Relaxed structures: Ge5Si5C2

One point defect at a time was put into Ge5Si5C2: Ge vacancy (site 1 of 5); Ge vacancy (site 2 of 5); Li interstitial. The perfect cell has 48 atoms. Its lattice was held, and the atoms relaxed.

A neutral Ge vacancy (site 1 of 5) in Ge5Si5C2 (P1), 48-atom cell, relaxed in r2SCAN:
47
Lattice="2.1716 7.2846 -6.0561 -2.1712 7.2785 6.049 7.432 -1.8231 5.9939" pbc="T T T"
Ge 2.689 7.297 -3.285
Si 4.968 7.261 -2.843
C 1.541 10.949 -1.677
C 1.556 3.612 -1.626
C 1.564 7.259 -1.6
Ge 5.182 5.422 -1.424
Ge 7.489 5.467 -0.795
Si 1.967 1.791 -0.629
Si 1.957 5.451 -0.595
Si 1.969 9.072 -0.625
C 3.801 5.422 0.142
C 3.793 9.093 0.121
Si 7.801 7.364 0.525
Ge 0.136 5.542 1.05
Ge 0.408 1.827 1.237
Si 4.113 3.612 1.211
Si 4.129 7.232 1.218
Si 4.121 10.906 1.182
Ge 0.428 12.735 1.239
Ge 0.429 9.048 1.253
Si 6.362 3.643 2.271
Si 6.362 7.189 2.304
Ge 0.463 3.745 2.665
Ge 0.531 10.903 2.748
Ge 0.605 7.193 2.764
Si 2.742 3.685 3.179
Si 2.804 10.857 3.194
Si 2.88 7.124 3.278
Ge 7.01 9.162 3.476
Ge 6.988 1.799 3.642
Ge 6.91 5.386 3.86
C -0.602 7.247 4.41
Ge 3.007 1.836 4.622
Ge 3.026 9.036 4.632
Ge 3.243 5.334 4.818
Ge 5.343 8.977 5.258
Ge 5.299 2.112 5.415
Si -0.195 5.444 5.411
Si 5.464 4.609 5.935
C 1.626 5.42 6.191
C 1.627 9.057 6.178
Si 5.683 6.987 6.472
Si 5.657 10.88 6.579
Si 1.944 7.236 7.249
Si 4.317 3.698 7.97
Si 4.23 7.259 8.242
Ge 4.846 5.407 9.598

A neutral Ge vacancy (site 1 of 5) in Ge5Si5C2 (P1), 48-atom cell, relaxed in PBEsol:
47
Lattice="2.1831 7.2048 -6.0598 -2.1804 7.2039 6.0596 7.4186 -1.7998 5.9828" pbc="T T T"
Ge 2.693 7.219 -3.26
Si 4.986 7.189 -2.868
C 1.551 10.823 -1.657
C 1.563 3.572 -1.615
C 1.568 7.183 -1.585
Ge 5.177 5.361 -1.426
Ge 7.496 5.415 -0.82
Si 1.972 1.768 -0.643
Si 1.959 5.385 -0.601
Si 1.975 8.982 -0.636
C 3.798 5.363 0.134
C 3.791 8.995 0.118
Si 7.792 7.287 0.535
Ge 0.103 5.47 1.024
Ge 0.419 1.81 1.231
Si 4.104 3.574 1.18
Si 4.117 7.159 1.181
Ge 0.434 8.942 1.244
Si 4.121 10.783 1.155
Ge 0.434 12.604 1.234
Si 6.329 3.619 2.279
Si 6.333 7.1 2.3
Ge 0.465 3.717 2.697
Ge 0.599 7.096 2.787
Ge 0.519 10.783 2.77
Si 2.753 3.662 3.163
Si 2.805 10.742 3.169
Si 2.884 7.034 3.251
Ge 7.02 9.071 3.473
Ge 6.982 1.776 3.663
Ge 6.899 5.344 3.897
C -0.606 7.17 4.427
Ge 3.004 1.824 4.637
Ge 3.006 8.938 4.634
Ge 3.245 5.289 4.844
Ge 5.334 8.899 5.243
Si -0.198 5.386 5.413
Ge 5.298 2.127 5.45
Si 5.44 4.589 5.919
C 1.613 5.367 6.195
C 1.615 8.959 6.179
Si 5.66 6.92 6.464
Si 5.629 10.774 6.604
Si 1.925 7.164 7.228
Si 4.321 3.646 7.93
Si 4.203 7.193 8.236
Ge 4.847 5.339 9.594

A neutral Ge vacancy (site 2 of 5) in Ge5Si5C2 (P1), 48-atom cell, relaxed in r2SCAN:
47
Lattice="2.1716 7.2846 -6.0561 -2.1712 7.2785 6.049 7.432 -1.8231 5.9939" pbc="T T T"
Ge 2.656 7.297 -3.297
Si 4.911 7.262 -2.89
C 1.554 3.607 -1.612
C 1.521 7.298 -1.624
C 1.528 10.976 -1.635
Ge 5.174 5.471 -1.41
Ge 7.572 5.586 -1.207
Si 1.942 5.442 -0.614
Si 1.92 9.12 -0.628
C 3.784 5.463 0.131
C 3.769 9.098 0.103
Si 7.856 7.248 0.386
Ge 0.419 1.818 1.205
Si 4.151 3.633 1.194
Si 4.128 7.29 1.161
Si 4.102 10.92 1.158
Ge 0.394 12.761 1.196
Ge 0.386 5.49 1.258
Ge 0.356 9.086 1.259
Si 6.44 3.595 2.127
Si 6.409 7.363 2.138
Ge 0.507 3.64 2.753
Ge 0.523 7.291 2.84
Ge 0.502 10.94 2.753
Si 2.782 3.637 3.169
Si 2.817 7.287 3.159
Si 2.773 10.932 3.169
Ge 7.027 1.619 3.537
Ge 7.011 5.477 3.547
Ge 6.985 9.282 3.576
Ge 2.99 1.809 4.608
Ge 2.998 5.457 4.618
C -0.276 7.28 4.618
Ge 3.019 9.107 4.628
Ge 5.299 1.862 5.229
Ge 5.311 5.496 5.224
Ge 5.301 9.066 5.334
Si -0.16 5.559 5.436
Si -0.118 8.982 5.462
C 1.629 5.401 6.179
C 1.692 9.115 6.21
Si 5.68 11.088 6.359
Si 5.617 3.686 6.579
Si 5.537 7.218 6.721
Si 1.947 7.166 7.253
Si 4.095 4.02 8.261
Si 4.044 6.627 8.477

A neutral Ge vacancy (site 2 of 5) in Ge5Si5C2 (P1), 48-atom cell, relaxed in PBEsol:
47
Lattice="2.1831 7.2048 -6.0598 -2.1804 7.2039 6.0596 7.4186 -1.7998 5.9828" pbc="T T T"
Ge 2.676 7.21 -3.264
Si 4.945 7.172 -2.91
C 1.551 3.559 -1.588
C 1.536 7.214 -1.599
C 1.543 10.859 -1.612
Ge 5.202 5.405 -1.375
Si 1.947 5.386 -0.614
Si 1.939 9.032 -0.625
C 3.78 5.407 0.139
C 3.779 9.008 0.11
Si 7.837 7.049 0.345
Si 4.129 7.218 1.146
Ge 0.405 1.788 1.194
Si 4.143 3.607 1.177
Ge 0.363 8.994 1.245
Si 4.102 10.823 1.153
Ge 0.384 12.626 1.192
Ge 0.374 5.432 1.25
Si 6.421 3.544 2.143
Si 6.416 7.283 2.121
Ge 0.495 3.591 2.777
Ge 0.478 10.827 2.786
Ge 0.508 7.216 2.86
Si 2.81 7.217 3.14
Si 2.78 3.593 3.152
Si 2.757 10.836 3.151
Ge 7.007 9.21 3.55
Ge 7.014 1.587 3.55
Ge 7.019 5.414 3.559
Ge 2.986 1.785 4.626
Ge 2.981 5.403 4.627
C -0.299 7.213 4.63
Ge 3 9.024 4.632
Ge 5.448 12.63 4.72
Ge 5.302 5.408 5.222
Ge 5.293 1.809 5.262
Ge 5.305 8.994 5.278
Si -0.17 5.489 5.436
Si -0.134 8.919 5.463
C 1.615 5.358 6.179
C 1.673 9.033 6.214
Si 5.635 10.983 6.394
Si 5.56 3.627 6.644
Si 5.536 7.17 6.674
Si 1.926 7.14 7.207
Si 4.051 4.082 8.34
Si 4.041 6.648 8.387

A neutral Li interstitial in Ge5Si5C2 (P1), 48-atom cell, relaxed in r2SCAN (doubtful: a reported test of magnetic order or of stability may not show what is said of it):
49
Lattice="2.1716 7.2846 -6.0561 -2.1712 7.2785 6.049 7.432 -1.8231 5.9939" pbc="T T T"
Ge 2.703 7.302 -3.369
C 1.52 7.281 -1.692
C 1.496 10.835 -1.699
C 1.62 3.723 -1.603
Ge 5.209 5.513 -1.528
Ge 7.478 5.469 -0.814
Si 1.972 5.523 -0.679
Si 1.899 9.036 -0.661
Si 2.022 1.936 -0.607
C 3.789 5.603 0.031
C 3.844 2.143 0.109
C 3.701 8.97 0.186
Si 7.807 7.321 0.469
Si 4.101 3.914 1.066
Si 4.027 10.704 1.055
Ge 0.4 1.856 1.182
Ge 0.438 5.464 1.209
Si 4.055 7.263 1.169
Ge 0.366 9.087 1.217
Ge 0.423 12.724 1.188
Si 4.335 1.313 1.834
Si 6.28 3.648 2.195
Si 6.309 7.286 2.159
Ge 0.573 3.631 2.742
Ge 0.534 7.277 2.748
Ge 0.544 10.93 2.736
Si 2.871 3.559 3.076
Si 2.808 10.904 3.121
Si 2.781 0.127 3.177
Si 2.772 7.225 3.249
Ge 6.96 5.475 3.546
Ge 6.979 9.08 3.535
Ge 7.121 1.922 3.638
C -0.594 7.259 4.403
Ge 2.953 5.31 4.605
Ge 3.016 9.13 4.62
Ge 2.914 1.838 4.714
Ge 5.272 1.847 5.184
Ge 5.257 5.45 5.241
Ge 5.31 9.124 5.234
Si -0.174 5.248 5.395
C 1.567 4.903 5.976
Si 5.606 7.288 6.546
Si 5.671 3.629 6.555
Si 5.641 10.936 6.577
Li 2.171 5.957 7.619
Si 4.159 3.623 8.229
Si 4.263 7.427 8.343
Ge 4.837 5.472 9.623

A neutral Li interstitial in Ge5Si5C2 (P1), 48-atom cell, relaxed in PBEsol (doubtful: a reported test of magnetic order or of stability may not show what is said of it):
49
Lattice="2.1831 7.2048 -6.0598 -2.1804 7.2039 6.0596 7.4186 -1.7998 5.9828" pbc="T T T"
Ge 2.693 7.227 -3.362
C 1.509 7.2 -1.696
C 1.499 10.716 -1.692
C 1.648 3.671 -1.591
Ge 5.213 5.464 -1.54
Ge 7.485 5.403 -0.828
Si 1.971 5.469 -0.702
Si 1.883 8.942 -0.673
Si 2.045 1.901 -0.606
C 3.778 5.572 -0.005
C 3.855 2.138 0.115
C 3.667 8.868 0.188
Si 7.799 7.265 0.454
Si 4.081 3.923 1.004
Si 4.018 10.589 1.046
Si 4.037 7.187 1.15
Ge 0.403 1.846 1.165
Ge 0.455 5.397 1.198
Ge 0.357 8.979 1.216
Ge 0.429 12.587 1.183
Si 4.354 1.395 1.887
Si 6.284 7.205 2.135
Si 6.218 3.581 2.194
Ge 0.584 3.588 2.771
Ge 0.541 7.189 2.775
Ge 0.548 10.807 2.756
Si 2.899 3.495 3.037
Si 2.82 10.784 3.115
Si 2.772 0.142 3.155
Si 2.789 7.138 3.242
Ge 6.948 5.406 3.535
Ge 6.981 8.976 3.534
Ge 7.157 1.905 3.645
C -0.572 7.153 4.442
Ge 2.948 5.228 4.602
Ge 3.013 9.028 4.643
Ge 2.867 1.822 4.741
Ge 5.246 1.842 5.124
Ge 5.248 5.392 5.233
Ge 5.313 9.032 5.236
Si -0.183 5.218 5.376
C 1.556 4.853 5.96
Si 5.66 3.575 6.566
Si 5.568 7.208 6.578
Si 5.612 10.824 6.62
Li 2.146 5.961 7.569
Si 4.126 3.587 8.225
Si 4.239 7.336 8.39
Ge 4.855 5.395 9.65
